Relaxed structures: LaY

Films of LaY with (11-20) faces were cut to different thicknesses. Each has the bulk's composition, and bare surfaces. The in-plane lattice was held at the bulk's, and all atoms relaxed.

The (11-20) surface of LaY (P3m1), 3.7 Å film, relaxed in PBE:
8
Lattice="11.8592 0 0 0 6.3711 0 0 0 14.8391" pbc="T T F"
La 5.904 3.446 6.457
La 8.92 6.11 6.457
Y 0.03 3.56 6.596
Y 2.935 5.998 6.595
Y 0.03 0.374 8.244
Y 2.935 2.812 8.244
La 5.904 0.26 8.383
La 8.92 2.924 8.382

The (11-20) surface of LaY (P3m1), 3.7 Å film, relaxed in r2SCAN (doubtful):
8
Lattice="11.8843 0 0 0 6.4051 0 0 0 14.8391" pbc="T T F"
La 9.007 -0.001 6.384
La 5.849 3.203 6.384
Y 2.909 0 6.495
Y 0.062 3.203 6.495
Y 0.062 0 8.344
Y 2.909 3.202 8.344
La 5.849 0 8.455
La 9.007 3.202 8.455

The (11-20) surface of LaY (P3m1), 5.5 Å film, relaxed in PBE:
12
Lattice="11.8592 0 0 0 6.3711 0 0 0 16.6783" pbc="T T F"
La 8.924 0.739 6.469
La 5.911 3.239 6.497
Y 2.929 5.583 6.63
Y 0.034 3.15 6.667
Y 2.964 2.356 8.339
La 8.812 4.169 8.339
Y 0.04 6.318 8.339
La 5.953 6.334 8.339
Y 0.034 3.15 10.012
Y 2.929 5.583 10.048
La 8.924 0.739 10.21
La 5.911 3.239 10.182

The (11-20) surface of LaY (P3m1), 7.4 Å film, relaxed in PBE:
16
Lattice="11.8592 0 0 0 6.3711 0 0 0 18.5174" pbc="T T F"
La 8.964 0.594 6.407
La 5.872 3.187 6.49
Y 0.065 3.219 6.621
Y 2.882 5.683 6.569
Y 0.071 0.04 8.435
Y 2.937 2.356 8.438
La 8.914 4.042 8.44
La 5.873 6.365 8.422
La 8.914 0.856 10.078
Y 0.071 3.225 10.082
La 5.873 3.179 10.096
Y 2.937 5.542 10.079
Y 0.065 0.033 11.897
Y 2.882 2.498 11.949
La 5.872 0.001 12.028
La 8.964 3.779 12.11

The (11-20) surface of LaY (P3m1), 7.4 Å film, relaxed in r2SCAN:
16
Lattice="11.8843 0 0 0 6.4051 0 0 0 18.5174" pbc="T T F"
La 9.024 0.368 6.356
La 5.921 3.207 6.469
Y 2.877 5.812 6.537
Y 0.03 3.263 6.588
La 5.866 0.034 8.432
Y 0.076 0.067 8.435
Y 2.939 2.444 8.418
La 8.92 4.02 8.495
La 8.92 0.818 10.023
La 5.866 3.237 10.085
Y 0.076 3.27 10.082
Y 2.939 5.647 10.099
Y 0.03 0.061 11.93
La 5.921 0.004 12.048
Y 2.877 2.609 11.981
La 9.024 3.57 12.161
